Triclinic Cu2Mn5Si4O14 from first principles

The starting structure is that of Li2Cu5Si4O14 (P-1), with Cu replaced by Mn, and Li replaced by Cu.

Method
VASP relaxed the atoms and the lattice in PBE+U, with PBE PAW potentials (O, Si, Mn_pv, Cu), a 520 eV cutoff, Gaussian smearing of 0.05 eV, U = 3.9 eV on Mn d and 4×4×3 k-points along the computed cell's own vectors. r2SCAN was run once at that geometry, with no U, from the same starting spins. The spins are collinear and spin–orbit coupling is left out, so no moment has an orbital part. An atom's moment is the part within a sphere round it, so the atoms' moments needn't add up to the cell's. In a test, such moments on V to Ni lay typically 0.2 to 0.4 μB from measured ordered moments. In a test, a search of spin orders like the one below ended with antiparallel spins for three in four known antiferromagnets, and with parallel ones for seven in eight ferromagnets.

Computing times, on virtual CPUs of a shared Intel Xeon server
Method | k-points | Work | Runs | Total CPU time
PBE+U (VASP) | 4×4×3 | 1 cell of 25 atoms, relaxed | 6 | 4 h
r2SCAN (VASP) | 4×4×3 | 1 cell of 25 atoms, fixed geometry | 1 | 66 min
A total includes any relaxation, mostly from another method's geometry, and further runs for band edges, spin states, other properties or references, whose cells and meshes can differ.

The atoms moved far, or the cell changed much in shape, as it relaxed. So its bonds may not be those of the starting structure. The PBE+U formation energy is against the pure elements, each relaxed by the same method but with no U on Mn. It includes the fitted corrections of Wang et al. (2021) that the Materials Project uses: −0.687 eV for each O and −1.668 eV for each Mn. In a test on known compounds, such values lay typically 0.05 eV per atom from measured enthalpies, and over 0.18 in one case of ten. It doesn't show whether the crystal is stable against other compounds.

Results
Property | Method and value
Net spin moment of the 25-atom cell | PBE+U gives 5.00 μB, r2SCAN gives 5.00 μB
Formation energy | PBE+U gives −2.409 eV/atom
Volume | PBE+U gives 12.34 Å³ per atom

In PBE+U the state given has antiparallel spins that don't cancel, and a gap at the computed k-points. Its spins started with sizes of 5 μB on Mn. The crystal was first relaxed from a start with parallel spins, and two other patterns of signs were then tried at that geometry. The lower lay 18 meV per atom of Mn below the first state, so it was relaxed in its turn and is the one given. The first had parallel spins, with a net moment of 25.00 μB for this cell. An order that wasn't tried may lie lower. The relaxation kept the symmetry of the atoms and their starting spins. Any distortions of under 0.02 Å were then averaged out.

Structure
The crystal is triclinic (P-1). Its 25-atom cell in extended XYZ format, in Å:
25
Lattice="5.6841 -0.0787 -0.0324 2.13 7.1995 -0.157 -0.0712 3.344 7.4425" pbc="T T T"
O 6.364 7.513 4.258
O 3.53 5.747 0.082
O 3.973 3.231 1.604
O 1.863 6.812 2.022
O 5.15 7.934 1.84
O 3.77 7.234 5.649
O 5.232 5.522 2.941
O 2.511 4.943 4.312
O 5.88 3.653 5.231
O 4.213 4.718 7.172
O 1.78 2.33 0.22
O 1.379 2.952 2.995
O 5.963 8.135 7.033
O 2.592 2.53 5.413
Si 1.671 3.552 4.492
Si 3.255 1.951 0.869
Si 4.488 8.513 6.384
Si 6.071 6.913 2.761
Mn 5.997 3.57 1.307
Mn 1.746 6.895 5.946
Mn 4.447 5.325 5.104
Mn 3.296 5.14 2.149
Mn 0 0 0
Cu 2.843 8.387 2.591
Cu 4.9 2.078 4.662

Spin moments in μB, in the same order of atoms:
PBE+U: −0.01 −0.01 0.01 0.01 0.00 −0.01 0.00 0.00 0.03 0.04 0.01 0.01 0.00 0.00 0.01 0.00 0.00 0.00 4.60 −4.60 4.61 −4.61 4.61 0.02 0.00
r2SCAN: −0.02 −0.01 0.01 0.02 0.00 −0.01 0.00 0.00 0.05 0.06 0.02 0.03 0.01 0.00 0.01 0.00 0.00 0.00 4.50 −4.50 4.53 −4.52 4.53 0.03 0.00